Relaxed structures: GaAl2N3

In GaAl2N3, every Ga atom was replaced by Sc, Y or In. Each began in the structure of GaAl2N3, and the atoms and the lattice relaxed within its symmetry.

ScAl2N3 (Cm), relaxed in PBE (VASP):
{"group": "Cm", "cell": {"a": 11.758, "b": 3.26, "c": 7.654, "beta": 103.32}, "sites": [["Al", "2a", 0.0548, 0.5, 0.1204], ["Al", "2a", 0.2234, 0, 0.4405], ["Al", "2a", 0.3871, 0.5, 0.7758], ["Al", "2a", 0.4468, 0.5, 0.39], ["N", "2a", 0.0938, 0, 0.5518], ["N", "2a", 0.1447, 0, 0.1872], ["N", "2a", 0.2643, 0.5, 0.8937], ["N", "2a", 0.318, 0.5, 0.5157], ["N", "2a", 0.4366, 0, 0.2568], ["N", "2a", 0.4736, 0, 0.8631], ["Sc", "2a", 0.1076, 0.5, 0.715], ["Sc", "2a", 0.2846, 0, 0.0549]]}

YAl2N3 (Cm), relaxed in PBE (VASP):
{"group": "Cm", "cell": {"a": 12.102, "b": 3.352, "c": 7.951, "beta": 104.73}, "sites": [["Al", "2a", 0.0542, 0.5, 0.1299], ["Al", "2a", 0.2282, 0, 0.4404], ["Al", "2a", 0.3819, 0.5, 0.7797], ["Al", "2a", 0.4532, 0.5, 0.3877], ["N", "2a", 0.1013, 0, 0.5373], ["N", "2a", 0.142, 0, 0.1919], ["N", "2a", 0.2599, 0.5, 0.8789], ["N", "2a", 0.3278, 0.5, 0.5164], ["N", "2a", 0.4437, 0, 0.2669], ["N", "2a", 0.4644, 0, 0.8777], ["Y", "2a", 0.0938, 0.5, 0.705], ["Y", "2a", 0.2849, 0, 0.053]]}

InAl2N3 (Cm), relaxed in PBE (VASP):
{"group": "Cm", "cell": {"a": 12.067, "b": 3.26, "c": 7.795, "beta": 105.34}, "sites": [["Al", "2a", 0.0504, 0.5, 0.1219], ["Al", "2a", 0.2246, 0, 0.4427], ["Al", "2a", 0.3886, 0.5, 0.7757], ["Al", "2a", 0.4466, 0.5, 0.3899], ["In", "2a", 0.1051, 0.5, 0.7166], ["In", "2a", 0.2775, 0, 0.0617], ["N", "2a", 0.0959, 0, 0.541], ["N", "2a", 0.1397, 0, 0.1916], ["N", "2a", 0.2713, 0.5, 0.889], ["N", "2a", 0.3218, 0.5, 0.5131], ["N", "2a", 0.4388, 0, 0.258], ["N", "2a", 0.475, 0, 0.8636]]}

ScAl2N3 (Cm), held on the lattice of GaAl2N3, relaxed in PBE (VASP):
{"group": "Cm", "cell": {"a": 11.577, "b": 3.157, "c": 7.477, "beta": 104.85}, "sites": [["Al", "2a", 0.0538, 0.5, 0.1208], ["Al", "2a", 0.2251, 0, 0.4418], ["Al", "2a", 0.3864, 0.5, 0.7762], ["Al", "2a", 0.4469, 0.5, 0.39], ["N", "2a", 0.0969, 0, 0.5506], ["N", "2a", 0.1445, 0, 0.1871], ["N", "2a", 0.2641, 0.5, 0.8913], ["N", "2a", 0.3207, 0.5, 0.5147], ["N", "2a", 0.4374, 0, 0.2564], ["N", "2a", 0.473, 0, 0.8639], ["Sc", "2a", 0.1043, 0.5, 0.7158], ["Sc", "2a", 0.2822, 0, 0.0562]]}
